Trigonal TiZr2Ge from first principles

TiZr2Ge was built from HfZr2Ga (Fm-3m; itself made from Zr2TiAl by substitution) by replacing Ga by Al, then replacing Hf by Ti, then replacing Al by Ge.

How was it computed?
VASP relaxed the cell in PBE, with PBE PAW potentials (Ti_sv, Ge_d, Zr_sv), a 500 eV cutoff, Gaussian smearing of 0.1 eV. A copy was also relaxed with the machine-learned potential SevenNet-l3i5 and r2SCAN (VASP).

Computing times, on virtual CPUs of a shared server
Method | k-points | One run
PBE (VASP) | 9×9×9 | 3.3 min on 12 CPUs
r2SCAN (VASP) | 9×9×9 | 9.9 min on 16 CPUs
SevenNet-l3i5 | n/a | 1 s on 1 CPU
One run is the wall time to compute the 8-atom cell from scratch, at fixed geometry with those k-points, plus any analysis of its bands, orbitals and charges, which differs between methods.

To within 0.02 Å, the relaxed crystal has the higher symmetry Fm-3m. In a test of crystals so near a higher symmetry, about one in twenty had stopped over 1 meV per atom short of its minimum. The density of states is a broadened average over interpolated bands, and can be 20% or more from the value at the Fermi level itself. Bulk TiZr2Ge was computed with one antiparallel order, which can lower its symmetry. At its relaxed geometry under PBE, the parallel order ends about 80 meV per magnetic atom lower, so the moment, gap and stability given are not the ground state's.

What does the calculation predict?
Formation energy (eV/atom): PBE gives −0.201, SevenNet-l3i5 gives −0.300
Volume per atom (Å³): PBE gives 19.24, SevenNet-l3i5 gives 19.71, r2SCAN gives 19.29
Density of states within 0.4 eV of E_F (states/eV per atom): PBE gives 1.12, r2SCAN gives 0.74

It has no band gap in PBE, and the states at the Fermi level are mainly Ti d and Zr d.

What is known of its stability?
At 0 K, SevenNet-l3i5 finds almost no stiffness against one strain.

Where are the atoms?
data_TiZr2Ge
_symmetry_space_group_name_H-M 'R-3m'
_symmetry_Int_Tables_number 166
_cell_length_a 4.771
_cell_length_b 4.771
_cell_length_c 11.717
_cell_angle_alpha 90
_cell_angle_beta 90
_cell_angle_gamma 120
loop_
_atom_site_label
_atom_site_fract_x
_atom_site_fract_y
_atom_site_fract_z
Ge1 0 0 0
Zr1 0 0 0.2493
Ti1 0 0 0.5